Relaxed structures: Mg2Ga5

In Mg2Ga5, one Mg atom in 12 was replaced by Cu or In. All runs used one cell of 42 atoms, in which the atoms and the lattice relaxed.

Mg2Ga5 (I4/mmm), relaxed in r2SCAN:
{"group": "I4/mmm", "cell": {"a": 8.575, "c": 7.059}, "sites": [["Ga", "4e", 0, 0, 0.2064], ["Ga", "16n", 0, 0.2979, 0.3181], ["Mg", "8h", 0.2005, 0.2005, 0]]}

Cu substituting for Mg in Mg2Ga5 (I4/mmm), 1 in 12, relaxed in r2SCAN:
{"group": "Fmm2", "cell": {"a": 12.037, "b": 21.169, "c": 12.098}, "sites": [["Cu", "4a", 0, 0, 0.186], ["Ga", "8c", 0, 0.0663, 0.0018], ["Ga", "8c", 0, 0.0982, 0.5028], ["Ga", "8c", 0, 0.2359, 0.5013], ["Ga", "16e", 0.1378, 0.0592, 0.3463], ["Ga", "16e", 0.1453, 0.1045, 0.1495], ["Ga", "16e", 0.149, 0.2269, 0.1492], ["Ga", "16e", 0.1497, 0.2266, 0.8522], ["Ga", "16e", 0.15, 0.0605, 0.6505], ["Ga", "16e", 0.1518, 0.1049, 0.8515], ["Mg", "4a", 0, 0, 0.7996], ["Mg", "8c", 0, 0.1666, 0.7029], ["Mg", "8c", 0, 0.169, 0.3009], ["Mg", "8d", 0.2063, 0, 0.9971], ["Mg", "16e", 0.2012, 0.1656, 0.5009]]}

Cu substituting for Mg in Mg2Ga5 (I4/mmm), 1 in 12, relaxed in PBEsol:
{"group": "Fmm2", "cell": {"a": 11.996, "b": 21.163, "c": 12.074}, "sites": [["Cu", "4a", 0, 0, 0.1848], ["Ga", "8c", 0, 0.0668, 0.0007], ["Ga", "8c", 0, 0.0968, 0.5036], ["Ga", "8c", 0, 0.2374, 0.5017], ["Ga", "16e", 0.1363, 0.0592, 0.3457], ["Ga", "16e", 0.144, 0.1042, 0.1489], ["Ga", "16e", 0.149, 0.2267, 0.1495], ["Ga", "16e", 0.1496, 0.2264, 0.8526], ["Ga", "16e", 0.1505, 0.0606, 0.6506], ["Ga", "16e", 0.1523, 0.1048, 0.8517], ["Mg", "4a", 0, 0, 0.7989], ["Mg", "8c", 0, 0.1666, 0.7028], ["Mg", "8c", 0, 0.1692, 0.302], ["Mg", "8d", 0.207, 0, 0.9965], ["Mg", "16e", 0.2006, 0.1656, 0.5012]]}

In substituting for Mg in Mg2Ga5 (I4/mmm), 1 in 12, relaxed in r2SCAN:
{"group": "Fmm2", "cell": {"a": 12.178, "b": 21.249, "c": 12.148}, "sites": [["Ga", "8c", 0, 0.077, 0.999], ["Ga", "8c", 0, 0.0991, 0.5002], ["Ga", "8c", 0, 0.236, 0.5004], ["Ga", "16e", 0.1476, 0.0608, 0.3541], ["Ga", "16e", 0.1483, 0.0602, 0.6472], ["Ga", "16e", 0.1489, 0.2282, 0.1494], ["Ga", "16e", 0.1494, 0.2268, 0.8512], ["Ga", "16e", 0.1517, 0.1057, 0.8483], ["Ga", "16e", 0.1533, 0.1077, 0.151], ["In", "4a", 0, 0, 0.1937], ["Mg", "4a", 0, 0, 0.8031], ["Mg", "8c", 0, 0.1662, 0.701], ["Mg", "8c", 0, 0.1678, 0.2997], ["Mg", "8d", 0.1961, 0, 0.999], ["Mg", "16e", 0.2004, 0.1677, 0.4998]]}

In substituting for Mg in Mg2Ga5 (I4/mmm), 1 in 12, relaxed in PBEsol:
{"group": "Fmm2", "cell": {"a": 12.157, "b": 21.215, "c": 12.133}, "sites": [["Ga", "8c", 0, 0.0851, 0.0009], ["Ga", "8c", 0, 0.0995, 0.4996], ["Ga", "8c", 0, 0.2381, 0.4997], ["Ga", "16e", 0.1453, 0.0603, 0.6447], ["Ga", "16e", 0.1467, 0.0599, 0.3545], ["Ga", "16e", 0.1489, 0.2281, 0.8506], ["Ga", "16e", 0.1494, 0.2265, 0.1488], ["Ga", "16e", 0.1538, 0.1051, 0.1533], ["Ga", "16e", 0.1551, 0.1074, 0.8466], ["In", "4a", 0, 0, 0.8122], ["Mg", "4a", 0, 0, 0.1933], ["Mg", "8c", 0, 0.1664, 0.2983], ["Mg", "8c", 0, 0.1679, 0.7006], ["Mg", "8d", 0.1927, 0, 0.0007], ["Mg", "16e", 0.2008, 0.1677, 0.5002]]}
